Crystal record: SnSi6Ge7 (R3m)

The starting structure is that of SiGe (F-43m), with 1/7 of the Si replaced by Sn in one ordered arrangement.

PBEsol: plane-wave DFT (VASP), gave the structure
PET-MAD-S 1.6: machine-learned potential, relaxed for itself
TPSS: meta-GGA DFT (VASP), relaxed for itself

Computing times, on virtual CPUs of a shared server
Method | k-points | One run
PBEsol (VASP) | 8×8×8 | 2.9 min on 8 CPUs
TPSS (VASP) | 8×8×8 | 6 min on 16 CPUs
PET-MAD-S 1.6 | n/a | under 1 s on 1 CPU
One run is the wall time to compute the 14-atom cell from scratch, at fixed geometry with those k-points, plus any analysis of its bands, orbitals and charges, which differs between methods.

The crystal is trigonal (R3m). Its primitive cell in fractional coordinates:
a, b, c = 3.966, 3.966, 22.887 Å; α, β, γ = 94.97°, 90°, 120°
Si 0.0016 0.0033 0.0049
Si 0.7149 0.4297 0.1446
Si 0.428 0.8561 0.2841
Si 0.1412 0.2824 0.4237
Si 0.8544 0.7089 0.5633
Si 0.2884 0.5768 0.8652
Ge 0.6797 0.3594 0.0391
Ge 0.3929 0.7858 0.1787
Ge 0.1061 0.2121 0.3182
Ge 0.8193 0.6385 0.4578
Ge 0.5324 0.0648 0.5972
Ge 0.2536 0.5073 0.7609
Ge 0.9665 0.9329 0.8994
Sn 0.5709 0.1419 0.7128

Si has 4 Ge at 2.38 to 2.42 Å; Sn has 4 Ge at 2.54 to 2.63 Å.

At 0 K, PET-MAD-S 1.6 finds no imaginary vibration in a supercell of 56 atoms. In PBEsol it is unstable against its elements.

Method | Formation energy (eV/atom) | Volume per atom (Å³) | Bulk modulus (GPa)
PBEsol | 0.046 | 22.16 | n/a
PET-MAD-S 1.6 | 0.041 | 22.37 | 73
TPSS | 0.068 | 22.86 | n/a

It has no band gap in PBEsol.